Relaxed structures: MnFeNi6

One point defect at a time was put into MnFeNi6: Fe-on-Mn antisite; Ni-on-Fe antisite. The perfect cell has 32 atoms. Its lattice was held, and the atoms relaxed.

A neutral Fe-on-Mn antisite in MnFeNi6 (Fm-3m), 32-atom cell, spin-polarized, relaxed in PBEsol (Quantum ESPRESSO):
{"group": "Pm-3m", "cell": {"a": 7.0}, "sites": [["Fe", "1a", 0, 0, 0], ["Fe", "1b", 0.5, 0.5, 0.5], ["Fe", "3d", 0, 0, 0.5], ["Mn", "3c", 0, 0.5, 0.5], ["Ni", "12i", 0, 0.2485, 0.2485], ["Ni", "12j", 0.2497, 0.2497, 0.5]]}

A neutral Ni-on-Fe antisite in MnFeNi6 (Fm-3m), 32-atom cell, spin-polarized, relaxed in PBEsol (Quantum ESPRESSO):
{"group": "Pm-3m", "cell": {"a": 7.0}, "sites": [["Fe", "3d", 0, 0, 0.5], ["Mn", "1a", 0, 0, 0], ["Mn", "3c", 0, 0.5, 0.5], ["Ni", "1b", 0.5, 0.5, 0.5], ["Ni", "12i", 0, 0.2499, 0.2499], ["Ni", "12j", 0.2504, 0.2504, 0.5]]}
